Relaxed structures: Pt7Sn3

Films of Pt7Sn3 were cut with (100) or (110) faces. Each has the bulk's composition, and bare surfaces. Indices refer to the conventional cell of the ordered crystal (C2/m). On the cubic axes of the simpler crystal in which Sn and Pt aren't told apart, (100) is of the type {110} and (110) is of the type {511}. The in-plane lattice was held at the bulk's, and all atoms relaxed.

The (100) surface of Pt7Sn3 (C2/m), 15.2 Å film, relaxed in PBEsol:
20
Lattice="3.9334 0 0 0 5.566 0 0 0 26.8711" pbc="T T F"
Sn 1.967 1.359 6.714
Pt 1.967 4.178 6.955
Pt 0 2.722 8.058
Pt 0 5.54 8.175
Pt 1.967 1.416 9.597
Sn 1.967 4.124 9.715
Pt 0 5.53 11.043
Pt 0 2.752 11.134
Sn 1.967 1.148 12.491
Pt 1.967 3.899 12.818
Pt 0 0.129 14.053
Sn 0 2.88 14.38
Pt 1.967 1.275 15.737
Pt 1.967 4.064 15.828
Sn 0 5.47 17.156
Pt 0 2.611 17.275
Pt 1.967 4.053 18.696
Pt 1.967 1.305 18.813
Pt 0 5.416 19.917
Sn 0 2.669 20.157

The (110) surface of Pt7Sn3 (C2/m), 7.6 Å film, relaxed in PBEsol:
20
Lattice="5.566 -0.0004 0 -1.3431 7.8427 0 0 0 19.8875" pbc="T T F"
Pt -0.076 6.669 6.687
Pt 2.694 6.76 6.741
Sn 0.065 3.943 7.1
Pt 3.006 4.234 7.637
Pt -0.086 1.098 7.718
Sn 2.679 0.904 7.814
Sn 4.128 6.395 8.919
Pt 1.201 5.863 9.047
Pt 1.341 2.847 9.263
Pt 4.077 2.645 9.522
Pt 1.488 0.314 10.366
Pt 4.225 0.112 10.625
Pt 3.022 4.938 10.84
Sn 0.095 4.406 10.968
Sn 2.887 2.054 12.074
Pt 0.085 1.861 12.169
Pt 1.217 6.567 12.251
Sn 4.158 6.858 12.788
Pt 1.529 4.041 13.146
Pt 4.298 4.132 13.201
